Monoclinic La3GeS2 from first principles

This crystal was modelled from La3GeS2 (Immm) by rearranging the S and Ge atoms into a pattern of space group C2/c.

How was it computed?
r2SCAN: meta-GGA DFT (VASP), gave the structure
HSE06: hybrid DFT (VASP), at the r2SCAN geometry
PBEsol: plane-wave DFT (Quantum ESPRESSO), relaxed for itself
PET-OMAD-S: machine-learned potential, relaxed for itself

Computing times, on virtual CPUs of a shared Intel Xeon server
Method | k-points | One run
r2SCAN (VASP) | 6×6×5 | not given
PBEsol (Quantum ESPRESSO) | 6×6×5 | 4.5 min on 16 CPUs
HSE06 (VASP) | 6×6×6 | not given
PET-OMAD-S | n/a | under 1 s on 1 CPU
One run is the wall time to compute the 12-atom cell from scratch, at fixed geometry with those k-points, plus any analysis of its bands, orbitals and charges, which differs between methods. HSE06 (VASP) takes its exact exchange from every second k-point along each axis.

The formation energy's elemental references include the S8 molecule. HSE06 tends to make a metal's bands too wide and its moments too large, so a GGA is often nearer to measurement. The density of states is a broadened average over interpolated bands, and can be 20% or more from the value at the Fermi level itself. The k-mesh alone can make changes of about 3% in the density of states, so its trend here is hardly resolved.

Where are the atoms?
The crystal is monoclinic, C2/c (No. 15), with a = 7.379 Å, b = 12.782 Å, c = 7.404 Å, β = 109.5°. Its sites are S 4e (0, 0.2492, 1/4), 4e (0, 0.5832, 1/4); Ge 4e (0, 0.0838, 3/4); La 8f (0.251, 0.0835, 0.500), 4c (1/4, 1/4, 0).

What does the calculation predict?
Method | Formation energy (eV/atom) | Volume per atom (Å³) | Bulk modulus (GPa) | Density of states within 0.4 eV of E_F (states/eV per atom)
r2SCAN | −2.022 | 27.42 | n/a | 0.34
HSE06 | n/a | n/a | n/a | 0.27
PBEsol | −1.797 | 26.25 | n/a | 0.37
PET-OMAD-S | −1.689 | 26.50 | 71 | n/a

It has no band gap in r2SCAN, and the states at the Fermi level are mainly La d and La f. It has none in HSE06 either.

What is known of its stability?
At 0 K, PET-OMAD-S finds no imaginary vibration at the zone centre.